Computed properties of PdN6H12O4 (C2/m)

This crystal was built from NiN6H12O4 (C2/m) by replacing Ni by Pd.

r2SCAN+rVV10: meta-GGA DFT (VASP), gave the structure
rev-vdW-DF2: plane-wave DFT (VASP), relaxed for itself

Computing times, on virtual CPUs of a shared AMD EPYC server
Method | k-points | One run
r2SCAN+rVV10 (VASP) | 6×6×7 | 4.7 min on 16 CPUs
rev-vdW-DF2 (VASP) | 6×6×7 | 3 min on 8 CPUs
One run is the wall time to compute the 23-atom cell from scratch, at fixed geometry with those k-points, plus any analysis of its bands, orbitals and charges, which differs between methods.

The density of states is a broadened average over interpolated bands, and can be 20% or more from the value at the Fermi level itself. A review of the runs doubts the band gap, as a missing or small moment may come from starting with too little spin, or none.

Monoclinic, C2/m (No. 12), with a = 10.298 Å, b = 6.983 Å, c = 5.941 Å, β = 112.9°
H 8j (0.1105, 0.192, 0.467), 8j (0.1483, 0.332, 0.277), 8j (0.4884, 0.165, 0.278)
N 4i (0.8122, 0, 0.015), 8j (0.0721, 0.249, 0.297)
O 4i (0.2959, 0, 0.177), 4i (0.1982, 0, 0.781)
Pd 2a (0, 0, 0)

Property | r2SCAN+rVV10 | rev-vdW-DF2
Band gap (eV) | 0.17 | 0.00
Formation energy (eV/atom) | −0.380 | −0.356
Volume per atom (Å³) | 8.55 | 8.70
Density of states within 0.4 eV of E_F (states/eV per atom) | n/a | 0.25